Monoclinic VRhGe from first principles

The starting structure is that of TiRhSi (Pnma), with Ti replaced by V, and Si replaced by Ge.

Method
VASP relaxed the atoms and the lattice in PBE, with PBE PAW potentials (V_pv, Ge_d, Rh_pv), a 520 eV cutoff, Gaussian smearing of 0.1 eV and 7×5×2 k-points along the computed cell's own vectors. The spins are collinear and spin–orbit coupling is left out, so no moment has an orbital part. An atom's moment is the part within a sphere round it, so the atoms' moments needn't add up to the cell's. In a test, such moments on V to Ni lay typically 0.2 to 0.4 μB from measured ordered moments. In a test, a search of spin orders like the one below ended with antiparallel spins for three in four known antiferromagnets, and with parallel ones for seven in eight ferromagnets.

Computing times, on virtual CPUs of a shared Intel Xeon server
Method | k-points | Work | Runs | Total CPU time
PBE (VASP) | 7×5×2 | 1 cell of 24 atoms, relaxed | 9 | 8.7 h
A total includes any relaxation, mostly from another method's geometry, and further runs for band edges, spin states, other properties or references, whose cells and meshes can differ.

The PBE formation energy is against the pure elements, each relaxed by the same method, and has no fitted corrections. In a test on known compounds, such values lay typically 0.05 eV per atom from measured enthalpies, and over 0.18 in one case of ten. It doesn't show whether the crystal is stable against other compounds.

Structure
The crystal is monoclinic (P21/m). Its 24-atom cell in fractional coordinates:
a, b, c = 3.98, 5.999, 14.766 Å; α, β, γ = 89.99°, 90°, 90°
V 0.25 0.9676 0.6485
V 0.25 0.4665 0.5974
V 0.75 0.5335 0.9026
V 0.75 0.0324 0.8515
V 0.25 0.9676 0.1485
V 0.25 0.4665 0.0974
V 0.75 0.5335 0.4026
V 0.75 0.0324 0.3515
Ge 0.75 0.7407 0.5584
Ge 0.25 0.2593 0.9416
Ge 0.75 0.2441 0.6923
Ge 0.25 0.7559 0.8077
Ge 0.75 0.7407 0.0584
Ge 0.25 0.2593 0.4416
Ge 0.75 0.2441 0.1923
Ge 0.25 0.7559 0.3077
Rh 0.25 0.8475 0.9691
Rh 0.75 0.6561 0.7206
Rh 0.25 0.3439 0.7794
Rh 0.75 0.1525 0.5309
Rh 0.25 0.8475 0.4691
Rh 0.75 0.6561 0.2206
Rh 0.25 0.3439 0.2794
Rh 0.75 0.1525 0.0309

Spin moments in μB, in the same order of atoms:
PBE: 1.43 1.36 1.36 1.43 −1.43 −1.36 −1.36 −1.43 −0.03 −0.03 −0.02 −0.02 0.03 0.03 0.02 0.02 0.03 0.12 0.12 0.03 −0.03 −0.12 −0.12 −0.03

Results
Net spin moment of the 24-atom cell: PBE gives 0.00 μB
Formation energy: PBE gives −0.406 eV/atom
Volume: PBE gives 14.69 Å³ per atom

In PBE the state given has antiparallel spins that cancel, and no gap or one of under 0.1 eV. Its spins started with sizes of 2.5 μB on V. The cell was doubled to hold this order. The crystal was first relaxed from a start with parallel spins, and two other patterns of signs were then tried at that geometry. The lower lay 35 meV per atom of V below the first state, so it was relaxed in its turn and is the one given. The first had parallel spins, with a net moment of 10.13 μB for this cell. An order that wasn't tried may lie lower. The relaxation kept the symmetry of the atoms and their starting spins. Any distortions of under 0.02 Å were then averaged out. The crystal started in the space group Pnma and ended in P21/m. That change may belong to this one state at 0 K, and need not be seen in a sample.